Tetragonal Zr8Cu from first principles

The starting structure is a calculated one from the Alexandria database (agm003267018).

We optimised the atoms and lattice with plane-wave r2SCAN in our DFT code, keeping the symmetry. We then ran the hybrid HSE06 (our DFT code) on the result. For comparison we relaxed it with PBEsol (our DFT code).

Computing times, on virtual CPUs of a shared AMD EPYC server
Method | k-points | One run
r2SCAN (our DFT code) | 8×8×8 | 82 s on 1 CPU
r2SCAN (VASP) | 8×8×8 | not given
PBEsol (our DFT code) | 8×8×8 | 44 s on 1 CPU
r2SCAN+D3(BJ) (our DFT code) | 8×8×8 | 98 s on 1 CPU
HSE06 (our DFT code) | 8×8×8 | 59 s on 16 CPUs
One run is the wall time to compute the 9-atom cell from scratch, at fixed geometry with those k-points, plus any analysis of its bands, orbitals and charges, which differs between methods.

HSE06 tends to make a metal's bands too wide and its moments too large, so a GGA is often nearer to measurement. The density of states is a broadened average over interpolated bands, and can be 20% or more from the value at the Fermi level itself.

data_Zr8Cu
_symmetry_space_group_name_H-M 'I4/mmm'
_symmetry_Int_Tables_number 139
_cell_length_a 9.534
_cell_length_b 9.534
_cell_length_c 4.337
_cell_angle_alpha 90
_cell_angle_beta 90
_cell_angle_gamma 90
loop_
_atom_site_label
_atom_site_fract_x
_atom_site_fract_y
_atom_site_fract_z
Cu1 0 0 0
Zr1 0.3363 0.3363 0
Zr2 0 0.3308 0

At 0 K, PBEsol finds no imaginary vibration at the zone centre. In r2SCAN it is unstable against its elements.

Property | Method and value
Formation energy (eV/atom) | r2SCAN gives 0.071, PBEsol gives 0.039
Volume per atom (Å³) | r2SCAN gives 21.90, PBEsol gives 20.95
Bulk modulus (GPa) | PBEsol gives 98
Density of states at E_F (states/eV per atom) | r2SCAN gives 1.23, HSE06 gives 0.99, PBEsol gives 1.31
Shear modulus (GPa) | PBEsol gives 21
Debye temperature from elasticity (K) | PBEsol gives 214

It has no band gap in r2SCAN, and the states at the Fermi level are mainly Zr d. It has none in HSE06 either. The force field MEAM disagrees on the Debye temperature from elasticity, giving 283 K.